Relaxed structures: Sb4SeTe5

In Sb4SeTe5, a fraction x of the Sb atoms was replaced by Bi. Every composition used one cell of 10 atoms with 4 of these sites, and the atoms and the lattice relaxed.

BiSb3SeTe5 (Imm2), unstable to distortion according to a learned potential, relaxed in r2SCAN (VASP):
{"group": "Imm2", "cell": {"a": 4.312, "b": 6.346, "c": 23.187}, "sites": [["Bi", "2b", 0, 0.5, 0.1062], ["Sb", "2b", 0, 0.5, 0.3007], ["Sb", "2b", 0, 0.5, 0.6971], ["Sb", "2b", 0, 0.5, 0.8984], ["Se", "2a", 0, 0, 0.6924], ["Te", "2a", 0, 0, 0.1084], ["Te", "2a", 0, 0, 0.3069], ["Te", "2a", 0, 0, 0.5016], ["Te", "2a", 0, 0, 0.8891], ["Te", "2b", 0, 0.5, 0.4992]]}

BiSb3SeTe5 (Imm2), unstable to distortion according to a learned potential, relaxed in PBEsol (VASP):
{"group": "Imm2", "cell": {"a": 4.322, "b": 6.22, "c": 22.506}, "sites": [["Bi", "2b", 0, 0.5, 0.107], ["Sb", "2b", 0, 0.5, 0.2966], ["Sb", "2b", 0, 0.5, 0.6994], ["Sb", "2b", 0, 0.5, 0.8991], ["Se", "2a", 0, 0, 0.6981], ["Te", "2a", 0, 0, 0.1061], ["Te", "2a", 0, 0, 0.3035], ["Te", "2a", 0, 0, 0.5019], ["Te", "2a", 0, 0, 0.8897], ["Te", "2b", 0, 0.5, 0.4986]]}

Bi2Sb2SeTe5 (Imm2), unstable to distortion according to a learned potential, relaxed in PBEsol (VASP):
{"group": "Imm2", "cell": {"a": 4.168, "b": 6.248, "c": 23.522}, "sites": [["Bi", "2b", 0, 0.5, 0.109], ["Bi", "2b", 0, 0.5, 0.9], ["Sb", "2b", 0, 0.5, 0.2967], ["Sb", "2b", 0, 0.5, 0.6971], ["Se", "2a", 0, 0, 0.6986], ["Te", "2a", 0, 0, 0.1052], ["Te", "2a", 0, 0, 0.301], ["Te", "2a", 0, 0, 0.5056], ["Te", "2a", 0, 0, 0.8883], ["Te", "2b", 0, 0.5, 0.4986]]}

Bi3SbSeTe5 (Imm2), unstable to distortion according to a learned potential, relaxed in PBEsol (VASP):
{"group": "Imm2", "cell": {"a": 4.186, "b": 6.289, "c": 23.641}, "sites": [["Bi", "2b", 0, 0.5, 0.1067], ["Bi", "2b", 0, 0.5, 0.2959], ["Bi", "2b", 0, 0.5, 0.8999], ["Sb", "2b", 0, 0.5, 0.6967], ["Se", "2a", 0, 0, 0.6956], ["Te", "2a", 0, 0, 0.1059], ["Te", "2a", 0, 0, 0.3019], ["Te", "2a", 0, 0, 0.5051], ["Te", "2a", 0, 0, 0.8912], ["Te", "2b", 0, 0.5, 0.5011]]}

Bi4SeTe5 (Imm2), unstable to distortion according to a learned potential, relaxed in r2SCAN (VASP):
{"group": "Imm2", "cell": {"a": 4.397, "b": 6.381, "c": 23.668}, "sites": [["Bi", "2b", 0, 0.5, 0.1063], ["Bi", "2b", 0, 0.5, 0.2978], ["Bi", "2b", 0, 0.5, 0.6958], ["Bi", "2b", 0, 0.5, 0.9029], ["Se", "2a", 0, 0, 0.6901], ["Te", "2a", 0, 0, 0.1062], ["Te", "2a", 0, 0, 0.3092], ["Te", "2a", 0, 0, 0.5054], ["Te", "2a", 0, 0, 0.8876], ["Te", "2b", 0, 0.5, 0.4987]]}
